Computed properties of La2PdIrGa4 (Amm2)

La2PdIrGa4 was derived from LaIrIn2 (Cmcm) by replacing 50% of the Ir by Pd in an ordered pattern, then replacing In by Ga.

Method
We optimised the atoms and lattice with plane-wave r2SCAN in our DFT code, keeping the symmetry. For comparison we relaxed it with the hybrid HSE06 (our DFT code) and PBEsol (our DFT code).

Computing times, on virtual CPUs of a shared AMD EPYC server
Method | k-points | One run
r2SCAN (our DFT code) | 10×10×5 | 2.3 min on 1 CPU
PBEsol (our DFT code) | 10×10×5 | 76 s on 1 CPU
r2SCAN+SOC (our DFT code) | 10×10×5 | 1.7 min on 4 CPUs
HSE06 (our DFT code) | 8×8×4 | 70 s on 6 CPUs
HSE12+SOC (our DFT code) | 8×8×4 | 5.4 min on 16 CPUs
One run is the wall time to compute the 8-atom cell from scratch, at fixed geometry with those k-points, plus any analysis of its bands, orbitals and charges, which differs between methods.

HSE06 tends to make a metal's bands too wide and its moments too large, so a GGA is often nearer to measurement. The density of states is a broadened average over interpolated bands, and can be 20% or more from the value at the Fermi level itself.

Properties
Property | r2SCAN | HSE06 | PBEsol
Formation energy (eV/atom) | −0.794 | −0.853 | −0.741
Volume per atom (Å³) | 20.58 | 20.58 | 19.64
Bulk modulus (GPa) | n/a | 86 | 74
Density of states at E_F (states/eV per atom) | 0.57 | 0.46 | 0.70
Shear modulus (GPa) | n/a | 32 | 20
Debye temperature from elasticity (K) | n/a | 234 | 184

It has no band gap in r2SCAN, and the states at the Fermi level are mainly Ga p and La d. It has none in HSE06 or HSE12+SOC either. PBEsol in the program GPAW has no result, as it didn't converge within the allowed steps.

Stability
At 0 K, r2SCAN finds no imaginary vibration at the zone centre, though the machine-learned potential PET-OMAD-S finds it unstable, with imaginary vibration at the zone centre (down to 141i cm⁻¹).

Structure
The crystal is orthorhombic (Amm2). Its primitive cell in extended XYZ format, in Å:
8
Lattice="2.1322 -5.5558 0 2.1322 5.5558 0 0 0 6.9498" pbc="T T T"
Ga 2.132 -1.73 0.396
Ga 2.132 1.738 6.534
Ga 2.132 1.738 3.89
Ga 2.132 -1.73 3.079
La 2.132 -4.836 1.737
La 2.132 4.84 5.212
Pd 2.132 3.155 1.737
Ir 2.132 -3.175 5.212